Crystal record: La2PdNiCu (P21/m)

The starting structure is a calculated one from the Alexandria database (agm005001823).

Method
Structure relaxed by PBEsol in our DFT code. Also run on that structure: the hybrid HSE06 (our DFT code). Relaxed separately: the machine-learned potential PET-OMat-S.

Computing times, on virtual CPUs of a shared AMD EPYC server
Method | k-points | One run
PBEsol (our DFT code) | 5×8×5 | 79 s on 1 CPU
r2SCAN (our DFT code) | 5×8×5 | 70 s on 1 CPU
HSE06 (our DFT code) | 5×8×5 | 64 s on 8 CPUs
HSEsol (our DFT code) | 5×8×5 | 62 s on 8 CPUs
PET-OMat-S | n/a | under 1 s on 1 CPU
One run is the wall time to compute the 10-atom cell from scratch, at fixed geometry with those k-points, plus any analysis of its bands, orbitals and charges, which differs between methods.

The properties listed below are for a state with no moment on Ni. HSE06 tends to make a metal's bands too wide and its moments too large, so a GGA is often nearer to measurement. The density of states is a broadened average over interpolated bands, and can be 20% or more from the value at the Fermi level itself.

Properties
Formation energy (eV/atom): PBEsol gives −0.415, PET-OMat-S gives −0.461
Volume per atom (Å³): PBEsol gives 20.83, PET-OMat-S gives 21.85
Bulk modulus (GPa): PBEsol gives 66, PET-OMat-S gives 55
Density of states at E_F (states/eV per atom): PBEsol gives 0.71, HSE06 gives 0.52
Shear modulus (GPa): PBEsol gives 17, PET-OMat-S gives 14
Debye temperature from elasticity (K): PBEsol gives 177, PET-OMat-S gives 160

It has no band gap in PBEsol. It has none in HSE06 or HSEsol either. PBEsol in the program GPAW has no result, as it didn't converge within the allowed steps.

Stability
At 0 K, PBEsol finds no imaginary vibration at the zone centre.

Structure
The crystal is monoclinic (P21/m). Its primitive cell in fractional coordinates:
a, b, c = 7.214, 4.134, 7.562 Å; α, β, γ = 90°, 112.56°, 90°
Ni 0.0789 0.75 0.5969
Ni 0.9211 0.25 0.4031
Cu 0.3493 0.75 0.9362
Cu 0.6507 0.25 0.0638
Pd 0.673 0.75 0.8368
Pd 0.327 0.25 0.1632
La 0.0369 0.75 0.2062
La 0.9631 0.25 0.7938
La 0.6298 0.75 0.3537
La 0.3702 0.25 0.6463